Crystal record: Cu8SnGe (P422)

This crystal was derived from Au4Ge (P4/nbm) by replacing Au by Cu, then replacing 50% of the Ge by Sn in an ordered pattern.

Structure relaxed by r2SCAN in our DFT code. Relaxed separately: the hybrid HSE06 (our DFT code) and the machine-learned potential PET-OMAD-S.

Computing times, on virtual CPUs of a shared AMD EPYC server
Method | k-points | One run
r2SCAN (our DFT code) | 7×7×6 | 97 s on 1 CPU
rMS-RPBEl (VASP) | 7×7×6 | not given
SCAN (GPAW) | 7×7×6 | not given
HSE06 (our DFT code) | 7×7×6 | 59 s on 8 CPUs
PET-OMAD-S | n/a | under 1 s on 1 CPU
One run is the wall time to compute the 10-atom cell from scratch, at fixed geometry with those k-points, plus any analysis of its bands, orbitals and charges, which differs between methods.

HSE06 tends to make a metal's bands too wide and its moments too large, so a GGA is often nearer to measurement. The density of states is a broadened average over interpolated bands, and can be 20% or more from the value at the Fermi level itself.

The crystal is tetragonal, P422 (No. 89), with a = 4.880 Å, c = 5.902 Å. Its sites are Sn 1a (0, 0, 0); Ge 1c (1/2, 1/2, 0); Cu 8p (0.179, 0.332, 0.319).

Property | r2SCAN | HSE06 | PET-OMAD-S
Formation energy (eV/atom) | 0.171 | 0.136 | 0.135
Volume per atom (Å³) | 14.06 | 14.52 | 13.87
Bulk modulus (GPa) | 120 | 101 | n/a
Density of states within 0.4 eV of E_F (states/eV per atom) | 0.28 | 0.21 | n/a
Shear modulus (GPa) | 27 | n/a | n/a
Debye temperature from elasticity (K) | 250 | n/a | n/a

It has no band gap in r2SCAN. It has none in HSE06 either. With 9×9×8 k-points in place of 7×7×6, r2SCAN gives a shear modulus of 24 GPa and a Debye temperature from elasticity of 239 K.

At 0 K, HSE06 finds no imaginary vibration at the zone centre, though PET-OMAD-S finds it unstable against strain. In r2SCAN it is unstable against its elements.